Relaxed structures: AgAlS2

In AgAlS2, one Ag atom in 10 was replaced by Na, Ru or Ta. All runs used one cell of 40 atoms, in which the atoms and the lattice relaxed.

Na substituting for Ag in AgAlS2 (I-42d), 1 in 10, relaxed in HSE06:
{"group": "I-4", "cell": {"a": 12.915, "c": 10.332}, "sites": [["Ag", "2b", 0, 0, 0.5], ["Ag", "8g", 0.1001, 0.6993, 0.9997], ["Ag", "8g", 0.1022, 0.2016, 0.248], ["Al", "2a", 0, 0, 0], ["Al", "2c", 0, 0.5, 0.25], ["Al", "8g", 0.0994, 0.7024, 0.499], ["Al", "8g", 0.1001, 0.1978, 0.7509], ["Na", "2d", 0, 0.5, 0.75], ["S", "8g", 0.0316, 0.8594, 0.876], ["S", "8g", 0.0419, 0.3255, 0.6222], ["S", "8g", 0.06, 0.37, 0.1234], ["S", "8g", 0.0662, 0.8408, 0.3723], ["S", "8g", 0.2308, 0.2594, 0.8757]]}

Na substituting for Ag in AgAlS2 (I-42d), 1 in 10, relaxed in PBEsol:
{"group": "I-4", "cell": {"a": 12.671, "c": 10.392}, "sites": [["Ag", "2b", 0, 0, 0.5], ["Ag", "8g", 0.0992, 0.3009, 0.0002], ["Ag", "8g", 0.1032, 0.7978, 0.7524], ["Al", "2a", 0, 0, 0], ["Al", "2d", 0, 0.5, 0.75], ["Al", "8g", 0.0996, 0.2967, 0.5014], ["Al", "8g", 0.1, 0.8032, 0.2487], ["Na", "2c", 0, 0.5, 0.25], ["S", "8g", 0.0358, 0.1424, 0.1239], ["S", "8g", 0.0443, 0.6732, 0.3793], ["S", "8g", 0.0586, 0.6335, 0.8767], ["S", "8g", 0.0614, 0.1571, 0.6283], ["S", "8g", 0.2343, 0.7431, 0.124]]}

Na substituting for Ag in AgAlS2 (I-42d), 1 in 10, relaxed in r2SCAN:
{"group": "I-4", "cell": {"a": 12.893, "c": 10.286}, "sites": [["Ag", "2b", 0, 0, 0.5], ["Ag", "8g", 0.1001, 0.6996, 0.0002], ["Ag", "8g", 0.1023, 0.2016, 0.2477], ["Al", "2a", 0, 0, 0], ["Al", "2c", 0, 0.5, 0.25], ["Al", "8g", 0.0993, 0.7025, 0.4989], ["Al", "8g", 0.1001, 0.1978, 0.751], ["Na", "2d", 0, 0.5, 0.75], ["S", "8g", 0.0321, 0.859, 0.876], ["S", "8g", 0.0424, 0.326, 0.6219], ["S", "8g", 0.0598, 0.3694, 0.1234], ["S", "8g", 0.0655, 0.8411, 0.3721], ["S", "8g", 0.2314, 0.2592, 0.8757]]}

Ru substituting for Ag in AgAlS2 (I-42d), 1 in 10, spin-polarized, relaxed in HSE06:
{"group": "I-4", "cell": {"a": 12.77, "c": 10.432}, "sites": [["Ag", "2b", 0, 0, 0.5], ["Ag", "8g", 0.0986, 0.8012, 0.7487], ["Ag", "8g", 0.1005, 0.3016, 0.0024], ["Al", "2a", 0, 0, 0], ["Al", "2d", 0, 0.5, 0.75], ["Al", "8g", 0.1, 0.7982, 0.2502], ["Al", "8g", 0.1006, 0.3014, 0.4996], ["Ru", "2c", 0, 0.5, 0.25], ["S", "8g", 0.0313, 0.141, 0.1253], ["S", "8g", 0.0382, 0.6633, 0.3708], ["S", "8g", 0.0587, 0.6324, 0.8742], ["S", "8g", 0.0705, 0.1591, 0.6234], ["S", "8g", 0.2321, 0.7413, 0.1247]]}

Ru substituting for Ag in AgAlS2 (I-42d), 1 in 10, spin-polarized, relaxed in PBEsol:
{"group": "I-4", "cell": {"a": 12.493, "c": 10.514}, "sites": [["Ag", "2b", 0, 0, 0.5], ["Ag", "8g", 0.0984, 0.8017, 0.7476], ["Ag", "8g", 0.101, 0.3034, 0.0043], ["Al", "2a", 0, 0, 0], ["Al", "2d", 0, 0.5, 0.75], ["Al", "8g", 0.1, 0.7973, 0.2497], ["Al", "8g", 0.1007, 0.302, 0.5], ["Ru", "2c", 0, 0.5, 0.25], ["S", "8g", 0.0351, 0.1431, 0.1251], ["S", "8g", 0.0385, 0.6571, 0.3687], ["S", "8g", 0.0563, 0.6366, 0.8738], ["S", "8g", 0.0676, 0.1571, 0.6235], ["S", "8g", 0.2363, 0.7434, 0.1238]]}

Ru substituting for Ag in AgAlS2 (I-42d), 1 in 10, spin-polarized, relaxed in r2SCAN:
{"group": "I-4", "cell": {"a": 12.737, "c": 10.402}, "sites": [["Ag", "2b", 0, 0, 0.5], ["Ag", "8g", 0.0985, 0.8013, 0.7482], ["Ag", "8g", 0.1007, 0.3022, 0.0029], ["Al", "2a", 0, 0, 0], ["Al", "2d", 0, 0.5, 0.75], ["Al", "8g", 0.0999, 0.7981, 0.2501], ["Al", "8g", 0.1007, 0.3015, 0.4998], ["Ru", "2c", 0, 0.5, 0.25], ["S", "8g", 0.032, 0.1413, 0.1252], ["S", "8g", 0.038, 0.6623, 0.3704], ["S", "8g", 0.0583, 0.6331, 0.874], ["S", "8g", 0.0701, 0.1588, 0.6234], ["S", "8g", 0.2327, 0.7417, 0.1246]]}

Ta substituting for Ag in AgAlS2 (I-42d), 1 in 10, spin-polarized, relaxed in HSE06:
{"group": "I-4", "cell": {"a": 12.856, "c": 10.315}, "sites": [["Ag", "2b", 0, 0, 0.5], ["Ag", "8g", 0.0948, 0.6911, 0.9862], ["Ag", "8g", 0.1015, 0.2014, 0.2516], ["Al", "2a", 0, 0, 0], ["Al", "2c", 0, 0.5, 0.25], ["Al", "8g", 0.1019, 0.6986, 0.504], ["Al", "8g", 0.1029, 0.1947, 0.7545], ["S", "8g", 0.0326, 0.8606, 0.8746], ["S", "8g", 0.036, 0.3298, 0.6396], ["S", "8g", 0.0595, 0.369, 0.1246], ["S", "8g", 0.067, 0.8387, 0.3774], ["S", "8g", 0.2337, 0.2534, 0.8807], ["Ta", "2d", 0, 0.5, 0.75]]}

Ta substituting for Ag in AgAlS2 (I-42d), 1 in 10, spin-polarized, relaxed in PBEsol:
{"group": "I-4", "cell": {"a": 12.604, "c": 10.387}, "sites": [["Ag", "2b", 0, 0, 0.5], ["Ag", "8g", 0.0927, 0.3125, 0.0183], ["Ag", "8g", 0.1031, 0.7976, 0.7477], ["Al", "2a", 0, 0, 0], ["Al", "2d", 0, 0.5, 0.75], ["Al", "8g", 0.1031, 0.3004, 0.4969], ["Al", "8g", 0.1035, 0.807, 0.2435], ["S", "8g", 0.0362, 0.6688, 0.3594], ["S", "8g", 0.0374, 0.1412, 0.1252], ["S", "8g", 0.0578, 0.6348, 0.8755], ["S", "8g", 0.0624, 0.1593, 0.6233], ["S", "8g", 0.238, 0.7511, 0.1164], ["Ta", "2c", 0, 0.5, 0.25]]}

Ta substituting for Ag in AgAlS2 (I-42d), 1 in 10, spin-polarized, relaxed in r2SCAN:
{"group": "I-4", "cell": {"a": 12.835, "c": 10.276}, "sites": [["Ag", "2b", 0, 0, 0.5], ["Ag", "8g", 0.0949, 0.6899, 0.9853], ["Ag", "8g", 0.1024, 0.2015, 0.2517], ["Al", "2a", 0, 0, 0], ["Al", "2c", 0, 0.5, 0.25], ["Al", "8g", 0.102, 0.6989, 0.5037], ["Al", "8g", 0.103, 0.1939, 0.7549], ["S", "8g", 0.0334, 0.8602, 0.875], ["S", "8g", 0.0358, 0.3294, 0.6401], ["S", "8g", 0.0593, 0.3683, 0.1247], ["S", "8g", 0.0658, 0.839, 0.3771], ["S", "8g", 0.2341, 0.2524, 0.8815], ["Ta", "2d", 0, 0.5, 0.75]]}
